Relaxed structures: MgCu2SiS4

In MgCu2SiS4, one Cu atom in 8 was replaced by Mn or Pd. All runs used one cell of 32 atoms, in which the atoms and the lattice relaxed.

Mn substituting for Cu in MgCu2SiS4 (Pmn21), 1 in 8, spin-polarized, relaxed in HSE06:
32
Lattice="0.0001 -6.488 6.2176 0.0054 6.5047 6.2349 -7.5803 -0.0115 -6.2297" pbc="T T T"
Cu -5.655 1.143 -3.079
S -5.518 -1.078 -2.327
Cu -5.697 -1.151 -0.009
Cu -1.873 -1.117 -0.01
Mg -3.786 2.252 0.029
S -5.838 -5.352 0.817
S -5.842 1.065 0.787
S -1.72 1.082 0.795
S -3.775 -1.987 0.996
Si -3.784 -2.09 3.139
Cu -5.655 1.152 3.105
Cu -1.908 1.156 3.112
Mg -0.003 -2.245 3.21
Si -3.771 4.399 3.18
S -3.771 -4.13 3.785
S -3.782 2.357 3.831
S -5.536 -1.085 3.857
S -2.066 -1.061 3.895
S -2.041 5.431 3.922
S -7.568 1.997 4.134
S 0.001 2.004 4.142
Mn -5.71 -1.14 6.234
Cu -1.903 -1.145 6.205
Si -0.007 -4.371 6.263
Si -0.004 2.068 6.281
Mg -3.752 2.282 6.292
S -0.009 -2.337 6.904
S -1.728 1.048 7.021
S -0.063 4.099 6.97
S -3.782 -2.031 7.235
Cu -1.896 1.15 9.336
Mg -0.014 -2.247 9.375

Mn substituting for Cu in MgCu2SiS4 (Pmn21), 1 in 8, spin-polarized, relaxed in PBEsol:
32
Lattice="0.0033 -6.3625 6.1389 0.0059 6.3754 6.1523 -7.5318 -0.0079 -6.1512" pbc="T T T"
Cu -5.619 1.128 -3.054
Mg -7.522 -2.186 -3.003
S -5.48 -1.018 -2.264
S -7.526 1.905 -2.101
Cu -5.661 -1.136 -0.009
Cu -1.861 -1.106 -0.01
Mg -3.765 2.183 0.039
S -5.796 -5.301 0.827
S -5.801 1.003 0.813
S -1.722 1.023 0.818
S -3.753 -1.911 0.949
Si -3.747 -2.039 3.098
Cu -5.626 1.13 3.069
Cu -1.889 1.137 3.073
Si -3.742 4.322 3.127
S -3.749 -4.098 3.717
S -3.758 2.257 3.74
S -5.492 -1.028 3.852
S -2.035 -1.006 3.878
S -2.018 5.361 3.895
S -7.521 1.923 4.04
Cu -1.881 -1.133 6.132
Si -0.008 -4.297 6.184
Mn -5.69 -1.111 6.165
Si -0.005 2.02 6.2
Mg -3.734 2.209 6.199
S -0.006 -2.242 6.8
S -0.042 4.089 6.833
S -1.727 0.993 6.964
S -3.771 -1.928 7.093
Cu -1.883 1.136 9.217
Mg -0.001 -2.194 9.267

Mn substituting for Cu in MgCu2SiS4 (Pmn21), 1 in 8, spin-polarized, relaxed in r2SCAN:
32
Lattice="0.0031 -6.428 6.1901 0.0063 6.4415 6.2041 -7.5558 -0.0087 -6.2029" pbc="T T T"
Cu -5.637 1.131 -3.07
S -5.5 -1.049 -2.298
Cu -5.675 -1.139 -0.013
Cu -1.863 -1.104 -0.011
Mg -3.772 2.21 0.026
S -5.814 -5.31 0.832
S -5.818 1.035 0.803
S -1.718 1.055 0.813
S -3.761 -1.951 0.971
Si -3.766 -2.067 3.12
Cu -5.64 1.139 3.088
Cu -1.897 1.142 3.096
Mg 0.002 -2.208 3.192
Si -3.753 4.36 3.16
S -3.757 -4.118 3.756
S -3.769 2.303 3.795
S -5.519 -1.058 3.853
S -2.054 -1.034 3.895
S -2.024 5.397 3.922
S -7.543 1.964 4.093
S 0.003 1.963 4.106
Si -0.007 -4.331 6.233
Mn -5.697 -1.12 6.207
Cu -1.893 -1.134 6.176
Si -0.002 2.039 6.251
Mg -3.737 2.245 6.252
S -0.007 -2.286 6.861
S -0.062 4.086 6.924
S -1.725 1.02 7.008
S -3.772 -1.992 7.174
Mg -0.011 -2.22 9.33
Cu -1.886 1.135 9.291

Mn substituting for Cu in MgCu2SiS4 (Pmn21), 1 in 8, spin-polarized, relaxed in r2SCAN+rVV10:
32
Lattice="0.0031 -6.399 6.1737 0.0063 6.4127 6.188 -7.5301 -0.0087 -6.1867" pbc="T T T"
Cu -5.617 1.129 -3.064
S -5.483 -1.039 -2.288
Cu -5.657 -1.137 -0.015
Cu -1.855 -1.101 -0.013
Mg -3.76 2.2 0.025
S -5.791 -5.289 0.832
S -5.794 1.026 0.803
S -1.716 1.046 0.813
S -3.748 -1.94 0.965
Si -3.754 -2.056 3.111
Cu -5.62 1.138 3.076
Cu -1.891 1.14 3.085
Mg 0.002 -2.195 3.186
Si -3.74 4.342 3.153
S -3.743 -4.104 3.747
S -5.503 -1.049 3.845
S -3.756 2.288 3.787
S -2.045 -1.025 3.887
S -2.014 5.377 3.914
S -7.517 1.952 4.08
S 0.003 1.951 4.094
Si -0.007 -4.313 6.216
Mn -5.681 -1.116 6.187
Cu -1.887 -1.133 6.157
Si -0.001 2.028 6.235
Mg -3.723 2.232 6.236
S -0.007 -2.271 6.845
S -0.063 4.07 6.911
S -1.721 1.01 6.992
S -3.76 -1.981 7.155
Mg -0.01 -2.208 9.305
Cu -1.879 1.132 9.263

Pd substituting for Cu in MgCu2SiS4 (Pmn21), 1 in 8, spin-polarized, relaxed in HSE06:
32
Lattice="-0.0543 -6.5569 6.2518 -0.0443 6.5057 6.1983 -7.4848 0.019 -6.1639" pbc="T T T"
Cu -5.621 1.204 -3.047
Mg -7.491 -2.264 -2.82
S -5.437 -1.026 -2.259
Cu -1.788 -1.148 0.014
Mg -3.801 2.278 0.044
Si -7.537 -4.422 0.15
Cu -5.669 -1.177 0.056
S -5.813 1.053 0.828
S -1.737 1.089 0.784
S -5.834 -5.419 0.902
S -3.723 -2.023 1.003
Si -3.743 -2.11 3.138
Cu -5.634 1.202 3.131
Cu -1.916 1.153 3.097
Mg -7.524 -2.277 3.248
Si -3.781 4.422 3.183
S -3.772 -4.134 3.83
S -5.448 -1.031 3.813
S -3.774 2.391 3.839
S -2.061 -1.056 3.928
S -2.039 5.449 3.888
S -7.553 1.971 4.208
S -0.039 2.03 4.154
Pd -5.897 -1.43 6.133
Cu -1.961 -1.199 6.246
Si -0.073 2.039 6.295
Mg -3.844 2.22 6.306
S -0.076 -2.388 6.928
S -1.799 1.008 7.02
S -0.135 4.027 7.091
S -3.852 -2.057 7.285
Cu -1.972 1.106 9.336

Pd substituting for Cu in MgCu2SiS4 (Pmn21), 1 in 8, spin-polarized, relaxed in PBEsol:
32
Lattice="-0.0639 -6.4334 6.188 -0.0227 6.3677 6.1192 -7.4355 0.0083 -6.1" pbc="T T T"
Cu -5.576 1.173 -3.03
Mg -7.428 -2.221 -2.797
S -5.401 -0.974 -2.204
Cu -5.636 -1.172 0.049
Cu -1.785 -1.124 0.02
Mg -3.813 2.258 0.014
S -5.764 0.988 0.844
S -1.761 1.048 0.798
S -5.818 -5.41 0.912
S -3.699 -1.956 0.944
Si -3.714 -2.075 3.093
Cu -1.901 1.118 3.057
Cu -5.586 1.168 3.088
Si -3.721 4.331 3.138
Mg -7.446 -2.242 3.253
S -3.752 -4.123 3.744
S -5.402 -0.982 3.797
S -3.736 2.279 3.769
S -2.039 -1.013 3.914
S -1.992 5.371 3.877
S -7.492 1.865 4.119
S -0.037 1.922 4.064
Pd -5.841 -1.419 6.039
Cu -1.917 -1.205 6.175
Si -0.069 1.991 6.215
Mg -3.828 2.119 6.23
Si -0.066 -4.381 6.251
S -0.056 -2.309 6.854
S -1.783 0.939 6.969
S -0.134 3.997 6.976
S -3.799 -1.958 7.178
Cu -1.933 1.066 9.223

Pd substituting for Cu in MgCu2SiS4 (Pmn21), 1 in 8, spin-polarized, relaxed in r2SCAN:
32
Lattice="-0.0582 -6.4927 6.2254 -0.0267 6.443 6.1733 -7.4615 0.0059 -6.1465" pbc="T T T"
Cu -5.596 1.186 -3.041
Mg -7.464 -2.243 -2.828
S -5.423 -1.005 -2.239
Cu -5.65 -1.17 0.044
Cu -1.777 -1.14 0.023
Mg -3.801 2.265 0.028
Si -7.513 -4.399 0.14
S -5.784 1.022 0.835
S -1.742 1.069 0.795
S -5.817 -5.395 0.912
S -3.71 -1.99 0.971
Si -3.732 -2.091 3.115
Cu -1.905 1.134 3.079
Cu -5.604 1.174 3.108
Mg -7.486 -2.262 3.234
Si -3.747 4.38 3.169
S -3.758 -4.128 3.791
S -5.433 -1.013 3.8
S -3.753 2.334 3.808
S -2.053 -1.033 3.926
S -2.01 5.41 3.899
S -0.038 1.98 4.118
S -7.514 1.923 4.167
Pd -5.866 -1.43 6.097
Cu -1.939 -1.197 6.218
Si -0.069 2.016 6.265
Mg -3.822 2.174 6.272
S -0.065 -2.339 6.893
S -1.786 0.975 7.012
S -0.137 4.011 7.048
S -3.813 -2.008 7.245
Cu -1.942 1.085 9.298

Pd substituting for Cu in MgCu2SiS4 (Pmn21), 1 in 8, spin-polarized, relaxed in r2SCAN+rVV10:
32
Lattice="-0.0627 -6.4695 6.2088 -0.0268 6.412 6.1486 -7.4327 0.0073 -6.1231" pbc="T T T"
Cu -5.574 1.184 -3.031
Mg -7.432 -2.232 -2.799
S -5.402 -0.992 -2.225
Cu -5.634 -1.172 0.046
Cu -1.765 -1.138 0.019
Mg -3.789 2.254 0.026
Si -7.489 -4.388 0.146
S -5.759 1.01 0.835
S -1.742 1.06 0.793
S -5.797 -5.391 0.914
S -3.696 -1.982 0.964
Si -3.717 -2.083 3.105
Cu -1.899 1.128 3.065
Cu -5.583 1.173 3.096
Mg -7.455 -2.253 3.234
Si -3.732 4.361 3.155
S -3.746 -4.117 3.781
S -5.411 -1.002 3.793
S -3.738 2.32 3.796
S -2.043 -1.025 3.917
S -1.998 5.39 3.883
S -0.04 1.969 4.101
S -7.489 1.905 4.153
Pd -5.866 -1.43 6.071
Cu -1.937 -1.203 6.196
Si -0.071 2.002 6.244
Mg -3.813 2.153 6.251
S -0.067 -2.332 6.877
S -1.785 0.959 6.989
S -0.143 3.99 7.037
S -3.809 -1.999 7.218
Cu -1.939 1.075 9.262
